Magnetic moments of Ni6GeO8 (P63mc)

The starting structure is that of Sn6SiO8 (P63mc), with Sn replaced by Ni, and Si replaced by Ge.

VASP relaxed the atoms and the lattice in PBE+U, with PBE PAW potentials (O, Ni_pv, Ge_d), a 520 eV cutoff, Gaussian smearing of 0.05 eV, U = 6.2 eV on Ni d and 4×4×2 k-points along the computed cell's own vectors. r2SCAN was run once at that geometry, with no U, from the same starting spins. The spins are collinear and spin–orbit coupling is left out, so no moment has an orbital part. An atom's moment is the part within a sphere round it, so the atoms' moments needn't add up to the cell's. In a test, such moments on V to Ni lay typically 0.2 to 0.4 μB from measured ordered moments. In a test, a search of spin orders like the one below ended with antiparallel spins for three in four known antiferromagnets, and with parallel ones for seven in eight ferromagnets.

Computing times, on virtual CPUs of a shared server
Method | k-points | Work | Runs | Total CPU time
PBE+U (VASP) | 4×4×2 | 1 cell of 30 atoms, relaxed | 7 | 13 h
r2SCAN (VASP) | 4×4×2 | 1 cell of 30 atoms, fixed geometry | 1 | 3.3 h
A total includes any relaxation, mostly from another method's geometry, and further runs for band edges, spin states, other properties or references, whose cells and meshes can differ.

A machine-learned potential finds that the relaxed structure, once disturbed, distorts and gains about 371 meV per atom or more. The PBE+U formation energy is against the pure elements, each relaxed by the same method but with no U on Ni. It includes the fitted corrections of Wang et al. (2021) that the Materials Project uses: −0.687 eV for each O and −2.541 eV for each Ni. In a test on known compounds, such values lay typically 0.05 eV per atom from measured enthalpies, and over 0.18 in one case of ten. It doesn't show whether the crystal is stable against other compounds.

The crystal is hexagonal (P63mc). Its 30-atom cell in fractional coordinates:
a, b, c = 7.022, 7.022, 11.246 Å; α, β, γ = 90°, 90°, 120°
O 0.6622 0.8311 0.9074
O 0.4716 0.9431 0.5448
O 0.6667 0.3333 0.6723
O 0.0569 0.5284 0.5448
O 0.8311 0.1689 0.4074
O 0.9431 0.4716 0.0448
O 0.3333 0.6667 0.1723
O 0.1689 0.3378 0.9074
O 0.3378 0.1689 0.4074
O 0.6667 0.3333 0.2498
O 0.3333 0.6667 0.7498
O 0.5284 0.4716 0.0448
O 0.1689 0.8311 0.9074
O 0.5284 0.0569 0.0448
O 0.4716 0.5284 0.5448
O 0.8311 0.6622 0.4074
Ni 0.4046 0.2023 0.5711
Ni 0.469 0.531 0.8656
Ni 0.9379 0.469 0.3656
Ni 0.2023 0.7977 0.0711
Ni 0.7977 0.2023 0.5711
Ni 0.531 0.469 0.3656
Ni 0.5954 0.7977 0.0711
Ni 0.531 0.0621 0.3656
Ni 0.469 0.9379 0.8656
Ni 0.0621 0.531 0.8656
Ni 0.2023 0.4046 0.0711
Ni 0.7977 0.5954 0.5711
Ge 0.3333 0.6667 0.5939
Ge 0.6667 0.3333 0.0939

Spin moments in μB, in the same order of atoms:
PBE+U: 0.07 0.04 0.04 0.03 0.07 −0.03 0.04 −0.07 −0.04 −0.03 −0.03 0.03 −0.04 0.04 −0.03 −0.07 1.73 1.73 1.73 1.73 1.73 −1.73 1.73 −1.73 −1.73 −1.73 −1.73 −1.73 0.00 0.00
r2SCAN: 0.12 0.06 0.08 0.04 0.12 −0.05 0.08 −0.12 −0.07 −0.05 −0.05 0.04 −0.07 0.06 −0.05 −0.12 1.58 1.58 1.58 1.58 1.58 −1.58 1.58 −1.58 −1.58 −1.58 −1.58 −1.58 0.00 0.00

Property | Method and value
Net spin moment of the 30-atom cell | PBE+U gives 0.00 μB, r2SCAN gives 0.00 μB
Formation energy | PBE+U gives −0.935 eV/atom
Volume | PBE+U gives 16.01 Å³ per atom

In PBE+U the state given has antiparallel spins that cancel, and a gap at the computed k-points. Its spins started with sizes of 3 μB on Ni. The crystal was first relaxed from a start with parallel spins, and two other patterns of signs were then tried at that geometry. The lower lay 25 meV per atom of Ni below the first state, so it was relaxed in its turn and is the one given. The first had parallel spins, with a net moment of 24.00 μB for this cell. An order that wasn't tried may lie lower. The relaxation kept the symmetry of the atoms and their starting spins. Any distortions of under 0.02 Å were then averaged out.